Relaxed structures: Mg3Au12In

One point defect at a time was put into Mg3Au12In: Mg vacancy (site 2 of 2); Au vacancy (site 5 of 5). The perfect cell has 32 atoms. Its lattice was held, and the atoms relaxed.

Mg3Au12In (P4/mmm), relaxed in r2SCAN:
{"group": "P4/mmm", "cell": {"a": 4.095, "c": 16.772}, "sites": [["Au", "1c", 0.5, 0.5, 0], ["Au", "1d", 0.5, 0.5, 0.5], ["Au", "2h", 0.5, 0.5, 0.2458], ["Au", "4i", 0, 0.5, 0.123], ["Au", "4i", 0, 0.5, 0.3687], ["In", "1b", 0, 0, 0.5], ["Mg", "1a", 0, 0, 0], ["Mg", "2g", 0, 0, 0.2468]]}

Mg3Au12In (P4/mmm), relaxed in PBEsol:
{"group": "P4/mmm", "cell": {"a": 4.073, "c": 16.554}, "sites": [["Au", "1c", 0.5, 0.5, 0], ["Au", "1d", 0.5, 0.5, 0.5], ["Au", "2h", 0.5, 0.5, 0.2462], ["Au", "4i", 0, 0.5, 0.1232], ["Au", "4i", 0, 0.5, 0.3697], ["In", "1b", 0, 0, 0.5], ["Mg", "1a", 0, 0, 0], ["Mg", "2g", 0, 0, 0.2472]]}

Mg3Au12In (P4/mmm), relaxed in r2SCAN+rVV10:
{"group": "P4/mmm", "cell": {"a": 4.082, "c": 16.605}, "sites": [["Au", "1c", 0.5, 0.5, 0], ["Au", "1d", 0.5, 0.5, 0.5], ["Au", "2h", 0.5, 0.5, 0.246], ["Au", "4i", 0, 0.5, 0.1231], ["Au", "4i", 0, 0.5, 0.3693], ["In", "1b", 0, 0, 0.5], ["Mg", "1a", 0, 0, 0], ["Mg", "2g", 0, 0, 0.247]]}

A neutral Mg vacancy (site 2 of 2) in Mg3Au12In (P4/mmm), 32-atom cell, relaxed in r2SCAN:
{"group": "I4mm", "cell": {"a": 5.791, "c": 33.543}, "sites": [["Au", "4b", 0, 0.5, 0.0017], ["Au", "4b", 0, 0.5, 0.1228], ["Au", "4b", 0, 0.5, 0.2476], ["Au", "4b", 0, 0.5, 0.3774], ["Au", "8c", 0.2474, 0.2474, 0.0632], ["Au", "8c", 0.2474, 0.2474, 0.1823], ["Au", "8c", 0.2495, 0.2495, 0.4396], ["Au", "8c", 0.25, 0.25, 0.8149], ["In", "2a", 0, 0, 0.2488], ["In", "2a", 0, 0, 0.7482], ["Mg", "2a", 0, 0, 0.0011], ["Mg", "2a", 0, 0, 0.3766], ["Mg", "2a", 0, 0, 0.5029], ["Mg", "2a", 0, 0, 0.6232], ["Mg", "2a", 0, 0, 0.8769]]}

A neutral Mg vacancy (site 2 of 2) in Mg3Au12In (P4/mmm), 32-atom cell, relaxed in PBEsol:
{"group": "I4mm", "cell": {"a": 5.761, "c": 33.107}, "sites": [["Au", "4b", 0, 0.5, 0.0019], ["Au", "4b", 0, 0.5, 0.123], ["Au", "4b", 0, 0.5, 0.2475], ["Au", "4b", 0, 0.5, 0.3772], ["Au", "8c", 0.247, 0.247, 0.1827], ["Au", "8c", 0.247, 0.247, 0.0635], ["Au", "8c", 0.2494, 0.2494, 0.4395], ["Au", "8c", 0.2498, 0.2498, 0.8143], ["In", "2a", 0, 0, 0.249], ["In", "2a", 0, 0, 0.748], ["Mg", "2a", 0, 0, 0.0011], ["Mg", "2a", 0, 0, 0.3763], ["Mg", "2a", 0, 0, 0.5029], ["Mg", "2a", 0, 0, 0.6235], ["Mg", "2a", 0, 0, 0.8767]]}

A neutral Mg vacancy (site 2 of 2) in Mg3Au12In (P4/mmm), 32-atom cell, relaxed in r2SCAN+rVV10:
{"group": "I4mm", "cell": {"a": 5.772, "c": 33.211}, "sites": [["Au", "4b", 0, 0.5, 0.0018], ["Au", "4b", 0, 0.5, 0.1229], ["Au", "4b", 0, 0.5, 0.2476], ["Au", "4b", 0, 0.5, 0.3772], ["Au", "8c", 0.2471, 0.2471, 0.0633], ["Au", "8c", 0.2471, 0.2471, 0.1825], ["Au", "8c", 0.2494, 0.2494, 0.4395], ["Au", "8c", 0.2498, 0.2498, 0.8146], ["In", "2a", 0, 0, 0.2489], ["In", "2a", 0, 0, 0.748], ["Mg", "2a", 0, 0, 0.0011], ["Mg", "2a", 0, 0, 0.3764], ["Mg", "2a", 0, 0, 0.503], ["Mg", "2a", 0, 0, 0.6233], ["Mg", "2a", 0, 0, 0.8768]]}

A neutral Au vacancy (site 5 of 5) in Mg3Au12In (P4/mmm), 32-atom cell, relaxed in r2SCAN:
31
Lattice="-4.0948 4.0948 0 -4.0948 -4.0948 0 4.0948 0 16.7715" pbc="T T T"
Au -6.111 -2.047 0.027
Au -2.078 -2.047 0.027
Mg -4.095 -0.002 0.022
Mg 0 0.002 0.022
Au -4.095 -2.047 2.147
Au -6.142 0 2.109
Au -2.047 0 2.109
Au -4.095 2.047 2.054
Au -2.071 -2.047 4.184
Mg -4.095 -0.044 4.209
Mg 0 0.044 4.209
Au -2.024 2.047 4.184
Au -6.142 0 6.194
Au -2.047 0 6.194
Au -4.095 2.047 6.158
Au -2.029 -2.047 8.322
In -4.095 -0.086 8.279
In 0 0.086 8.279
Au -2.065 2.047 8.322
Au 0 -2.047 10.539
Au 0 2.047 10.548
Au -2.047 0 10.557
Au 2.047 0 10.557
Au -2.055 -2.047 12.635
Mg -4.095 0 12.614
Mg 0 0 12.614
Au -2.039 2.047 12.635
Au 0 -2.047 14.694
Au -2.047 0 14.71
Au 2.047 0 14.71
Au 0 2.047 14.737

A neutral Au vacancy (site 5 of 5) in Mg3Au12In (P4/mmm), 32-atom cell, relaxed in PBEsol:
31
Lattice="-4.0734 4.0734 0 -4.0734 -4.0734 0 4.0734 0 16.5535" pbc="T T T"
Au -6.086 -2.037 0.025
Au -2.061 -2.037 0.025
Mg -4.073 -0.001 0.021
Mg 0 0.001 0.021
Au -4.073 2.037 2.033
Au -4.073 -2.037 2.11
Au -6.11 0 2.088
Au -2.037 0 2.088
Au -2.042 -2.037 4.129
Au -2.031 2.037 4.129
Mg -4.073 -0.056 4.166
Mg 0 0.056 4.166
Au -6.11 0 6.128
Au -2.037 0 6.128
Au -4.073 2.037 6.098
Au -1.991 -2.037 8.23
In -4.073 -0.107 8.168
In 0 0.107 8.168
Au -2.083 2.037 8.23
Au 0 -2.037 10.404
Au -2.037 0 10.396
Au 2.037 0 10.396
Au 0 2.037 10.397
Mg -4.073 0 12.444
Mg 0 0 12.444
Au -2.044 -2.037 12.463
Au -2.029 2.037 12.463
Au 0 -2.037 14.504
Au -2.037 0 14.517
Au 2.037 0 14.517
Au 0 2.037 14.534

A neutral Au vacancy (site 5 of 5) in Mg3Au12In (P4/mmm), 32-atom cell, relaxed in r2SCAN+rVV10:
31
Lattice="-4.0815 4.0815 0 -4.0815 -4.0815 0 4.0815 0 16.6053" pbc="T T T"
Au -6.094 -2.041 0.026
Au -2.069 -2.041 0.026
Mg -4.082 0 0.022
Mg 0 0 0.022
Au -4.082 2.041 2.042
Au -4.082 -2.041 2.119
Au -6.122 0 2.092
Au -2.041 0 2.092
Au -2.063 -2.041 4.147
Au -2.018 2.041 4.147
Mg -4.082 -0.052 4.177
Mg 0 0.052 4.177
Au -6.122 0 6.14
Au -2.041 0 6.14
Au -4.082 2.041 6.108
Au -2.027 -2.041 8.242
In -4.082 -0.086 8.198
In 0 0.086 8.198
Au -2.055 2.041 8.242
Au 0 -2.041 10.426
Au -2.041 0 10.439
Au 2.041 0 10.439
Au 0 2.041 10.44
Au -2.048 -2.041 12.504
Mg -4.082 0 12.484
Mg 0 0 12.484
Au -2.033 2.041 12.504
Au 0 -2.041 14.546
Au -2.041 0 14.563
Au 2.041 0 14.563
Au 0 2.041 14.587
